Computed properties of Y2AgSn (P4/mmm)

The starting structure is a calculated one from the Alexandria database (agm001230602).

r2SCAN: meta-GGA DFT (our DFT code), gave the structure
HSE06: hybrid DFT (our DFT code), relaxed for itself

Computing times, on virtual CPUs of a shared Intel Xeon server
Method | k-points | One run
r2SCAN (our DFT code) | 8×8×10 | 86 s on 1 CPU
r2SCAN (VASP) | 8×8×10 | not given
revTPSS (VASP) | 8×8×10 | not given
HSE06 (our DFT code) | 7×7×8 | 58 s on 4 CPUs
One run is the wall time to compute the 4-atom cell from scratch, at fixed geometry with those k-points, plus any analysis of its bands, orbitals and charges, which differs between methods.

The plasma energy is the unscreened one, from the bands' slopes on the Fermi surface, which was sampled on a fine grid of its own, and not on the k-mesh. It is not the plasmon's energy, which is shifted by transitions between bands. Among metals that have been measured, Drude fits to optical data mostly come within 10% of such values for simple and noble metals. They are up to about 40% lower for transition metals and their compounds, and lower still for strongly correlated ones. The mean over directions is a root mean square. The product ρλ of resistivity and mean free path follows from the Fermi surface alone, which was sampled on a fine grid of its own, and not on the k-mesh. It assumes one mean free path λ for all electrons, and gives neither ρ nor λ by itself. The smaller it is, the less resistivity a thin film's or wire's surfaces add. As a guide to real films it is rough: among metals that have been measured, fits to resistivity against thickness match it for some, and are larger for most, at times tenfold. The mean over directions is a harmonic one. HSE06 tends to make a metal's bands too wide and its moments too large, so a GGA is often nearer to measurement.

Property | r2SCAN | HSE06
Formation energy (eV/atom) | −0.571 | −0.588
Volume per atom (Å³) | 25.33 | 25.46
Drude plasma energy (mean over directions), in eV | 3.47 | n/a
Resistivity times mean free path, ρλ (mean over directions), in 10⁻¹⁶ Ω m² | 14.3 | n/a

It has no band gap in r2SCAN, and the states at the Fermi level are mainly Y d. It has none in HSE06 either. GAM in the program VASP disagrees on the formation energy, giving −0.383 eV/atom.

At 0 K, r2SCAN finds no imaginary vibration at the zone centre, though the machine-learned potential PET-OMAD-S finds it unstable, with imaginary vibration in a supercell of 64 atoms (down to 31i cm⁻¹).

The crystal is tetragonal (P4/mmm). Its primitive cell in extended XYZ format, in Å:
4
Lattice="5.046 0 0 0 5.046 0 0 0 3.9793" pbc="T T T"
Y 0 2.523 1.99
Y 2.523 0 1.99
Ag 0 0 0
Sn 2.523 2.523 0